Relaxed structures: Ca3Pd9B2Ge

In Ca3Pd9B2Ge, one B atom in 4 was replaced by Al, S or Ga. All runs used one cell of 30 atoms, in which the atoms and the lattice relaxed.

Ca3Pd9B2Ge (P-3m1), relaxed in r2SCAN:
{"group": "P-3m1", "cell": {"a": 5.801, "c": 8.755}, "sites": [["B", "2d", "1/3", "2/3", 0.1491], ["Ca", "1a", 0, 0, 0], ["Ca", "2d", "1/3", "2/3", 0.6226], ["Ge", "1b", 0, 0, 0.5], ["Pd", "3e", 0, 0.5, 0], ["Pd", "6i", 0.1638, 0.3277, 0.2829]]}

Ca3Pd9B2Ge (P-3m1), relaxed in PBEsol:
{"group": "P-3m1", "cell": {"a": 5.77, "c": 8.662}, "sites": [["B", "2d", "1/3", "2/3", 0.149], ["Ca", "1a", 0, 0, 0], ["Ca", "2d", "1/3", "2/3", 0.6251], ["Ge", "1b", 0, 0, 0.5], ["Pd", "3e", 0, 0.5, 0], ["Pd", "6i", 0.1634, 0.3269, 0.2825]]}

Ca3Pd9B2Ge (P-3m1), relaxed in HSE06:
{"group": "P-3m1", "cell": {"a": 5.828, "c": 8.697}, "sites": [["B", "2d", "1/3", "2/3", 0.8513], ["Ca", "1a", 0, 0, 0], ["Ca", "2d", "1/3", "2/3", 0.3716], ["Ge", "1b", 0, 0, 0.5], ["Pd", "3e", 0, 0.5, 0], ["Pd", "6i", 0.1646, 0.3292, 0.7166]]}

Al substituting for B in Ca3Pd9B2Ge (P-3m1), 1 in 4, relaxed in r2SCAN:
30
Lattice="5.7705 0 0 -2.8852 4.9974 0 0 0 18.5442" pbc="T T T"
B 2.885 1.666 1.249
Pd 1.422 0.821 2.433
Pd 4.349 0.821 2.433
Pd 2.885 3.356 2.433
Ca 0 3.332 3.247
Ge 0 0 4.313
Ca 2.885 1.666 5.364
Pd 0 1.698 6.102
Pd -1.415 4.148 6.102
Pd 1.415 4.148 6.102
Al 0 3.332 7.982
Ca 0 0 8.908
Pd -1.366 2.543 9.919
Pd 1.366 2.543 9.919
Pd 0 4.909 9.919
B 2.885 1.666 11.007
Pd 1.384 0.799 12.17
Pd 4.386 0.799 12.17
Pd 2.885 3.399 12.17
Ca 0 3.332 12.973
Ge 0 0 14.106
Ca 2.885 1.666 15.045
Pd 0 1.639 15.997
Pd -1.466 4.178 15.997
Pd 1.466 4.178 15.997
B 0 3.332 17.169
Ca 0 0 18.478
Pd -1.43 2.506 18.515
Pd 1.43 2.506 18.515
Pd 0 4.983 18.515

Al substituting for B in Ca3Pd9B2Ge (P-3m1), 1 in 4, relaxed in PBEsol:
30
Lattice="5.736 0 0 -2.868 4.9675 0 0 0 18.3875" pbc="T T T"
B 2.868 1.656 1.233
Pd 1.411 0.814 2.406
Pd 4.325 0.814 2.406
Pd 2.868 3.339 2.406
Ca 0 3.312 3.194
Ge 0 0 4.273
Ca 2.868 1.656 5.31
Pd 0 1.688 6.041
Pd -1.406 4.123 6.041
Pd 1.406 4.123 6.041
Al 0 3.312 7.913
Ca 0 0 8.862
Pd -1.357 2.528 9.842
Pd 1.357 2.528 9.842
Pd 0 4.879 9.842
B 2.868 1.656 10.922
Pd 1.372 0.792 12.067
Pd 4.364 0.792 12.067
Pd 2.868 3.383 12.067
Ca 0 3.312 12.864
Ge 0 0 13.988
Ca 2.868 1.656 14.944
Pd 0 1.625 15.868
Pd -1.46 4.155 15.868
Pd 1.46 4.155 15.868
B 0 3.312 17.027
Ca 0 0 18.323
Pd -1.423 2.49 18.353
Pd 1.423 2.49 18.353
Pd 0 4.955 18.353

Al substituting for B in Ca3Pd9B2Ge (P-3m1), 1 in 4, relaxed in HSE06:
30
Lattice="5.8066 0 0 -2.9033 5.0287 0 0 0 18.3757" pbc="T T T"
B 2.903 1.676 1.236
Pd 1.437 0.83 2.417
Pd 4.37 0.83 2.417
Pd 2.903 3.37 2.417
Ca 0 3.352 3.178
Ge 0 0 4.275
Ca 2.903 1.676 5.374
Pd 0 1.708 6.04
Pd -1.424 4.174 6.04
Pd 1.424 4.174 6.04
Al 0 3.352 7.903
Ca 0 0 8.886
Pd -1.385 2.553 9.809
Pd 1.385 2.553 9.809
Pd 0 4.952 9.809
B 2.903 1.676 10.902
Pd 1.399 0.807 12.061
Pd 4.408 0.807 12.061
Pd 2.903 3.414 12.061
Ca 0 3.352 12.794
Ge 0 0 13.979
Ca 2.903 1.676 14.96
Pd 0 1.655 15.852
Pd -1.47 4.201 15.852
Pd 1.47 4.201 15.852
B 0 3.352 17.015
Ca 0 0 18.315
Pd -1.441 2.521 18.344
Pd 1.441 2.521 18.344
Pd 0 5.016 18.344

S substituting for B in Ca3Pd9B2Ge (P-3m1), 1 in 4, relaxed in r2SCAN:
30
Lattice="5.7687 0 0 -2.8843 4.9958 0 0 0 18.3828" pbc="T T T"
Pd -1.423 2.509 -0.001
Pd 1.423 2.509 -0.001
Pd 0 4.974 -0.001
B 2.884 1.665 1.26
Pd 1.416 0.817 2.445
Pd 4.353 0.817 2.445
Pd 2.884 3.361 2.445
Ca 0 3.331 3.217
Ge 0 0 4.37
Ca 2.884 1.665 5.22
Pd 0 1.665 6.183
Pd -1.442 4.163 6.183
Pd 1.442 4.163 6.183
S 0 3.331 7.885
Ca 0 0 8.894
Pd -1.399 2.523 9.727
Pd 1.399 2.523 9.727
Pd 0 4.946 9.727
B 2.884 1.665 10.867
Pd 1.388 0.801 12.016
Pd 4.381 0.801 12.016
Pd 2.884 3.394 12.016
Ca 0 3.331 12.822
Ge 0 0 13.927
Ca 2.884 1.665 14.919
Pd 0 1.636 15.844
Pd -1.467 4.178 15.844
Pd 1.467 4.178 15.844
B 0 3.331 17.019
Ca 0 0 18.32

S substituting for B in Ca3Pd9B2Ge (P-3m1), 1 in 4, relaxed in PBEsol:
30
Lattice="5.7481 0 0 -2.8741 4.978 0 0 0 18.0771" pbc="T T T"
B 2.874 1.659 1.246
Pd 1.409 0.814 2.412
Pd 4.339 0.814 2.412
Pd 2.874 3.351 2.412
Ca 0 3.319 3.16
Ge 0 0 4.308
Ca 2.874 1.659 5.172
Pd 0 1.653 6.123
Pd -1.443 4.152 6.123
Pd 1.443 4.152 6.123
S 0 3.319 7.75
Ca 0 0 8.83
Pd -1.389 2.517 9.527
Pd 1.389 2.517 9.527
Pd 0 4.922 9.527
B 2.874 1.659 10.656
Pd 1.38 0.797 11.785
Pd 4.368 0.797 11.785
Pd 2.874 3.384 11.785
Ca 0 3.319 12.578
Ge 0 0 13.682
Ca 2.874 1.659 14.708
Pd 0 1.626 15.579
Pd -1.466 4.165 15.579
Pd 1.466 4.165 15.579
B 0 3.319 16.734
Ca 0 0 18.025
Pd -1.425 2.496 18.061
Pd 1.425 2.496 18.061
Pd 0 4.965 18.061

S substituting for B in Ca3Pd9B2Ge (P-3m1), 1 in 4, relaxed in HSE06:
30
Lattice="5.8139 0 0 -2.9069 5.035 0 0 0 18.1465" pbc="T T T"
B 2.907 1.678 1.249
Pd 1.435 0.828 2.428
Pd 4.379 0.828 2.428
Pd 2.907 3.378 2.428
Ca 0 3.357 3.127
Ge 0 0 4.323
Ca 2.907 1.678 5.221
Pd 0 1.675 6.121
Pd -1.457 4.198 6.121
Pd 1.457 4.198 6.121
S 0 3.357 7.776
Ca 0 0 8.851
Pd -1.422 2.536 9.567
Pd 1.422 2.536 9.567
Pd 0 4.999 9.567
B 2.907 1.678 10.715
Pd 1.403 0.81 11.851
Pd 4.411 0.81 11.851
Pd 2.907 3.415 11.851
Ca 0 3.357 12.583
Ge 0 0 13.741
Ca 2.907 1.678 14.795
Pd 0 1.654 15.639
Pd -1.474 4.208 15.639
Pd 1.474 4.208 15.639
B 0 3.357 16.804
Ca 0 0 18.096
Pd -1.445 2.523 18.13
Pd 1.445 2.523 18.13
Pd 0 5.025 18.13

Ga substituting for B in Ca3Pd9B2Ge (P-3m1), 1 in 4, relaxed in r2SCAN:
30
Lattice="5.7644 0 0 -2.8822 4.9921 0 0 0 18.5811" pbc="T T T"
B 2.882 1.664 1.251
Pd 1.419 0.819 2.434
Pd 4.346 0.819 2.434
Pd 2.882 3.354 2.434
Ca 0 3.328 3.255
Ge 0 0 4.325
Ca 2.882 1.664 5.333
Pd 0 1.691 6.113
Pd -1.417 4.146 6.113
Pd 1.417 4.146 6.113
Ga 0 3.328 8.005
Ca 0 0 8.91
Pd -1.369 2.538 9.949
Pd 1.369 2.538 9.949
Pd 0 4.909 9.949
B 2.882 1.664 11.034
Pd 1.384 0.799 12.202
Pd 4.381 0.799 12.202
Pd 2.882 3.394 12.202
Ca 0 3.328 13.012
Ge 0 0 14.136
Ca 2.882 1.664 15.075
Pd 0 1.637 16.03
Pd -1.465 4.174 16.03
Pd 1.465 4.174 16.03
B 0 3.328 17.204
Ca 0 0 18.514
Pd -1.431 2.502 18.546
Pd 1.431 2.502 18.546
Pd 0 4.98 18.546

Ga substituting for B in Ca3Pd9B2Ge (P-3m1), 1 in 4, relaxed in PBEsol:
30
Lattice="5.7307 0 0 -2.8653 4.9629 0 0 0 18.4199" pbc="T T T"
B 2.865 1.654 1.235
Pd 1.408 0.813 2.406
Pd 4.323 0.813 2.406
Pd 2.865 3.337 2.406
Ca 0 3.309 3.204
Ge 0 0 4.282
Ca 2.865 1.654 5.281
Pd 0 1.682 6.052
Pd -1.409 4.122 6.052
Pd 1.409 4.122 6.052
Ga 0 3.309 7.934
Ca 0 0 8.862
Pd -1.359 2.524 9.869
Pd 1.359 2.524 9.869
Pd 0 4.878 9.869
B 2.865 1.654 10.945
Pd 1.372 0.792 12.095
Pd 4.359 0.792 12.095
Pd 2.865 3.379 12.095
Ca 0 3.309 12.898
Ge 0 0 14.014
Ca 2.865 1.654 14.97
Pd 0 1.624 15.896
Pd -1.459 4.151 15.896
Pd 1.459 4.151 15.896
B 0 3.309 17.058
Ca 0 0 18.353
Pd -1.424 2.486 18.38
Pd 1.424 2.487 18.38
Pd 0 4.953 18.38

Ga substituting for B in Ca3Pd9B2Ge (P-3m1), 1 in 4, relaxed in HSE06:
30
Lattice="5.8002 0 0 -2.9001 5.0231 0 0 0 18.4415" pbc="T T T"
B 2.9 1.674 1.236
Pd 1.434 0.828 2.416
Pd 4.366 0.828 2.416
Pd 2.9 3.367 2.416
Ca 0 3.349 3.184
Ge 0 0 4.284
Ca 2.9 1.674 5.34
Pd 0 1.702 6.047
Pd -1.426 4.172 6.047
Pd 1.426 4.172 6.047
Ga 0 3.349 7.938
Ca 0 0 8.904
Pd -1.387 2.548 9.868
Pd 1.387 2.548 9.868
Pd 0 4.95 9.868
B 2.9 1.674 10.955
Pd 1.398 0.807 12.121
Pd 4.403 0.807 12.121
Pd 2.9 3.409 12.121
Ca 0 3.349 12.861
Ge 0 0 14.036
Ca 2.9 1.674 15.014
Pd 0 1.653 15.912
Pd -1.468 4.197 15.912
Pd 1.468 4.197 15.912
B 0 3.349 17.077
Ca 0 0 18.377
Pd -1.441 2.517 18.404
Pd 1.441 2.517 18.404
Pd 0 5.013 18.404
